Relaxed structures: CdHgBr4

Sheets with different numbers of (100) layers were taken from layered CdHgBr4, stacked as in the bulk. Indices refer to the conventional cell of the ordered crystal (C2/m). On the hexagonal axes of the simpler crystal in which Cd and Hg aren't told apart, (100) is of the type {0001}. Each sheet stands free in vacuum, and its atoms and in-plane lattice relaxed.

A sheet of CdHgBr4 (C2/m), 1 layer, relaxed in PBE+D3(BJ) (Quantum ESPRESSO):
6
Lattice="6.9886 0 0 0 4.0286 0 0 0 16.1944" pbc="T T F"
Br 2.3 0 6.489
Br 5.86 2.014 6.501
Cd 0 0 8.097
Hg 3.494 2.014 8.097
Br 4.688 0 9.706
Br 1.129 2.014 9.694

A sheet of CdHgBr4 (C2/m), 2 layers, relaxed in PBE+D3(BJ) (Quantum ESPRESSO):
12
Lattice="6.9901 0 0 0 4.0294 0 0 0 22.4712" pbc="T T F"
Br 2.303 0 6.468
Br 5.861 2.015 6.479
Cd 0.001 0 8.072
Hg 3.496 2.015 8.078
Br 4.692 0 9.677
Br 1.13 2.015 9.662
Br 0.026 0 12.809
Br 3.454 2.015 12.794
Hg 4.649 0 14.393
Cd 1.154 2.015 14.399
Br 2.284 0 15.992
Br 5.843 2.015 16.003
